Relaxed structures: Cd3SeTe2

In Cd3SeTe2, one Se atom in 6 (site 1 of 2) was replaced by Cl or I. All runs used one cell of 36 atoms, in which the atoms and the lattice relaxed.

Cl substituting for Se (site 1 of 2) in Cd3SeTe2 (P3m1), 1 in 6, spin-polarized, relaxed in PBEsol (VASP):
{"group": "P31m", "cell": {"a": 7.839, "c": 21.98}, "sites": [["Cd", "1a", 0, 0, 0.1582], ["Cd", "1a", 0, 0, 0.5016], ["Cd", "1a", 0, 0, 0.8381], ["Cd", "2b", "1/3", "2/3", 0.1567], ["Cd", "2b", "1/3", "2/3", 0.5041], ["Cd", "2b", "1/3", "2/3", 0.8343], ["Cd", "3c", 0, 0.3321, 0.9843], ["Cd", "3c", 0, 0.3348, 0.3302], ["Cd", "3c", 0, 0.3511, 0.6769], ["Cl", "1a", 0, 0, 0.712], ["Se", "2b", "1/3", "2/3", 0.7128], ["Se", "3c", 0, 0.3324, 0.8635], ["Te", "1a", 0, 0, 0.0301], ["Te", "1a", 0, 0, 0.3743], ["Te", "2b", "1/3", "2/3", 0.0288], ["Te", "2b", "1/3", "2/3", 0.3761], ["Te", "3c", 0, 0.3308, 0.549], ["Te", "3c", 0, 0.3342, 0.2023]]}

I substituting for Se (site 1 of 2) in Cd3SeTe2 (P3m1), 1 in 6, relaxed in PBEsol (VASP):
{"group": "P31m", "cell": {"a": 7.865, "c": 22.144}, "sites": [["Cd", "1a", 0, 0, 0.1513], ["Cd", "1a", 0, 0, 0.497], ["Cd", "1a", 0, 0, 0.8432], ["Cd", "2b", "1/3", "2/3", 0.1633], ["Cd", "2b", "1/3", "2/3", 0.5006], ["Cd", "2b", "1/3", "2/3", 0.8415], ["Cd", "3c", 0, 0.6262, 0.328], ["Cd", "3c", 0, 0.6648, 0.0134], ["Cd", "3c", 0, 0.6686, 0.6708], ["I", "1a", 0, 0, 0.2901], ["Se", "2b", "1/3", "2/3", 0.2858], ["Se", "3c", 0, 0.6647, 0.1334], ["Te", "1a", 0, 0, 0.6242], ["Te", "1a", 0, 0, 0.9702], ["Te", "2b", "1/3", "2/3", 0.627], ["Te", "2b", "1/3", "2/3", 0.9686], ["Te", "3c", 0, 0.6642, 0.4541], ["Te", "3c", 0, 0.6678, 0.7976]]}
